Relaxed structures: GeS

Films of GeS with (11-20) faces were cut to different thicknesses. Each has the bulk's composition, and bare surfaces. The in-plane lattice was held at the bulk's, and all atoms relaxed.

The (11-20) surface of GeS (R3m), 5.6 Å film, relaxed in PBEsol (GPAW):
6
Lattice="5.3529 0.0012 0 -0.0747 3.8103 0 0 0 16.7598" pbc="T T F"
Ge 2.824 1.97 6.599
S 5.046 2.018 6.618
S 2.602 0.055 8.38
Ge 5.249 0.075 8.38
S 5.046 2.018 10.142
Ge 2.824 1.97 10.161

The (11-20) surface of GeS (R3m), 11.3 Å film, relaxed in PBEsol (GPAW):
12
Lattice="5.3529 0.0012 0 -0.0747 3.8103 0 0 0 22.3996" pbc="T T F"
Ge 2.8 1.98 6.526
S 5.188 2.002 6.577
S 2.587 0.08 8.127
Ge 0.006 0.08 8.158
Ge 2.595 1.973 10.369
S 5.062 1.989 10.39
S 2.423 0.084 12.01
Ge 5.309 0.069 12.031
Ge 2.645 1.986 14.242
S 5.226 1.986 14.273
S 2.549 0.096 15.822
Ge 0.161 0.074 15.874

The (11-20) surface of GeS (R3m), 16.9 Å film, relaxed in PBEsol (GPAW):
18
Lattice="5.3529 0.0012 0 -0.0747 3.8103 0 0 0 28.0394" pbc="T T F"
Ge 2.857 1.988 6.547
S 5.21 2.021 6.591
Ge 0.02 0.089 8.202
S 2.639 0.092 8.183
Ge 2.688 1.948 10.305
S 5.07 2.008 10.324
S 2.499 0.08 12.091
Ge 5.255 0.058 12.09
Ge 2.637 1.931 14.02
S 5.032 2.006 14.02
S 2.499 0.08 15.949
Ge 5.255 0.058 15.949
Ge 2.688 1.948 17.735
S 5.07 2.008 17.716
Ge 0.02 0.089 19.837
S 2.639 0.092 19.857
S 5.21 2.021 21.449
Ge 2.857 1.988 21.492

The (11-20) surface of GeS (R3m), 22.6 Å film, relaxed in PBEsol (GPAW):
24
Lattice="5.3529 0.0012 0 -0.0747 3.8103 0 0 0 33.6791" pbc="T T F"
Ge 2.865 1.995 6.512
S 5.235 2.023 6.536
Ge 0.05 0.095 8.135
S 2.653 0.101 8.134
Ge 2.69 1.96 10.309
S 5.119 2.006 10.3
S 2.508 0.094 12.031
Ge 5.309 0.063 12.002
Ge 2.612 1.94 14.085
S 5.096 1.997 14.057
Ge 5.301 0.039 15.81
S 2.467 0.089 15.841
S 5.106 1.995 17.838
Ge 2.587 1.943 17.869
Ge 5.326 0.036 19.595
S 2.457 0.091 19.622
S 5.147 1.999 21.649
Ge 2.596 1.968 21.677
Ge 0.051 0.054 23.37
S 2.48 0.1 23.379
Ge 2.689 2.001 25.544
S 5.292 2.006 25.545
S 2.596 0.118 27.143
Ge 0.226 0.089 27.167
